Crystal record: Rb2K2Au4SeS3 (Imm2)

This crystal was modelled from RbKAu2S2 (Amm2) by replacing 25% of the S by Se in an ordered pattern.

r2SCAN: meta-GGA DFT (our DFT code), gave the structure
HSE06: hybrid DFT (our DFT code), at the r2SCAN geometry
PBEsol: plane-wave DFT (our DFT code), relaxed for itself
TASK: meta-GGA DFT (GPAW), at the r2SCAN geometry

Computing times, on virtual CPUs of a shared AMD EPYC server
Method | k-points | One run
r2SCAN (our DFT code) | 5×5×5 | 2.3 min on 1 CPU
PBEsol (our DFT code) | 5×5×5 | 88 s on 1 CPU
TASK (GPAW) | 5×5×5 | not given
RS-DDH (VASP) | 3×3×3 | not given
HSE06 (our DFT code) | 3×3×3 | 68 s on 2 CPUs
One run is the wall time to compute the 12-atom cell from scratch, at fixed geometry with those k-points, plus any analysis of its bands, orbitals and charges, which differs between methods. One run of RS-DDH (VASP) leaves out the run for its permittivity.

The formation energy's elemental references include the S8 molecule. TASK is a meta-GGA for band gaps, whose exchange depends strongly on the kinetic energy density, with LDA correlation.

The crystal is orthorhombic (Imm2). Its primitive cell in POSCAR format:
Rb2K2Au4SeS3
1.0
0 6.5494 0
0 0 -8.117
-6.6956 3.2747 4.0585
Se S K Rb Au
1 3 2 2 4
Direct
0 0.4162 0
0.5 0.9249 0
0.2533 0.5733 0.4934
0.7467 0.0799 0.5066
0.2517 0.0078 0.4965
0.7483 0.5113 0.5035
0 0.9906 0
0.5 0.5068 0
0.1302 0.4956 0.7395
0.6236 0.002 0.7529
0.3764 0.2491 0.2471
0.8698 0.7561 0.2605

Band gap (eV): r2SCAN gives 2.30, HSE06 gives 2.87, PBEsol gives 1.80, TASK gives 3.27
Formation energy (eV/atom): r2SCAN gives −0.879, PBEsol gives −0.715
Volume per atom (Å³): r2SCAN gives 29.66, PBEsol gives 28.83
Bulk modulus (GPa): PBEsol gives 15
Harmonic-mean electron mass (m_e): r2SCAN gives 0.421, PBEsol gives 0.396, TASK gives 0.488
Harmonic-mean hole mass (m_e): r2SCAN gives 0.90, PBEsol gives 0.82, TASK gives 1.05

In r2SCAN the gap is indirect; the valence edge is mainly S p and Au d.

At 0 K, r2SCAN finds a vibration that is very soft or unstable. Its r2SCAN energy of mixing from RbKAu2S2 and RbKAu2Se2 in the Amm2 structure is +3 meV/atom.